Relaxed structures: Si2GeSn

In Si2GeSn, every Si atom was replaced by V, Ta or Pb. Each began in the structure of Si2GeSn, and the atoms and the lattice relaxed within its symmetry.

V2GeSn (P3m1), unstable to distortion according to a learned potential, relaxed in PBEsol (GPAW):
{"group": "P3m1", "cell": {"a": 4.019, "c": 5.359}, "sites": [["Ge", "1a", 0, 0, 0.1478], ["Sn", "1c", "2/3", "1/3", 0.869], ["V", "1a", 0, 0, 0.6025], ["V", "1c", "2/3", "1/3", 0.3807]]}

Pb2GeSn (P3m1), unstable to distortion according to a learned potential, relaxed in PBEsol (GPAW):
{"group": "P3m1", "cell": {"a": 4.192, "c": 8.783}, "sites": [["Ge", "1a", 0, 0, 0.0619], ["Pb", "1a", 0, 0, 0.3785], ["Pb", "1c", "2/3", "1/3", 0.6082], ["Sn", "1c", "2/3", "1/3", 0.9514]]}
